Relaxed structures: TbTe2

Biaxial strain was applied to TbTe2 in the (001) plane. Positive strain is tensile. The atoms and the rest of the lattice relaxed, so that the only stress is the imposed one.

TbTe2 (P4/nmm), spin-polarized, relaxed in PBEsol (VASP):
{"group": "P4/nmm", "origin": 2, "cell": {"a": 4.36, "c": 8.9}, "sites": [["Tb", "2c", 0.25, 0.25, 0.7252], ["Te", "2a", 0.25, 0.75, 0], ["Te", "2c", 0.25, 0.25, 0.3691]]}

TbTe2 (P4/nmm), +0.75% biaxial strain in the (001) plane, spin-polarized, relaxed in PBEsol (VASP):
{"group": "P4/nmm", "origin": 2, "cell": {"a": 4.392, "c": 8.856}, "sites": [["Tb", "2c", 0.25, 0.25, 0.7249], ["Te", "2a", 0.25, 0.75, 0], ["Te", "2c", 0.25, 0.25, 0.3684]]}

TbTe2 (P4/nmm), +1.5% biaxial strain in the (001) plane, spin-polarized, relaxed in PBEsol (VASP):
{"group": "P4/nmm", "origin": 2, "cell": {"a": 4.425, "c": 8.812}, "sites": [["Tb", "2c", 0.25, 0.25, 0.7249], ["Te", "2a", 0.25, 0.75, 0], ["Te", "2c", 0.25, 0.25, 0.3677]]}

TbTe2 (P4/nmm), +2.25% biaxial strain in the (001) plane, spin-polarized, relaxed in PBEsol (VASP):
{"group": "P4/nmm", "origin": 2, "cell": {"a": 4.458, "c": 8.772}, "sites": [["Tb", "2c", 0.25, 0.25, 0.7247], ["Te", "2a", 0.25, 0.75, 0], ["Te", "2c", 0.25, 0.25, 0.367]]}

TbTe2 (P4/nmm), +2.25% biaxial strain in the (001) plane, other dimensions held, spin-polarized, relaxed in PBEsol (VASP):
{"group": "P4/nmm", "origin": 2, "cell": {"a": 4.458, "c": 8.9}, "sites": [["Tb", "2c", 0.25, 0.25, 0.7241], ["Te", "2a", 0.25, 0.75, 0], ["Te", "2c", 0.25, 0.25, 0.368]]}
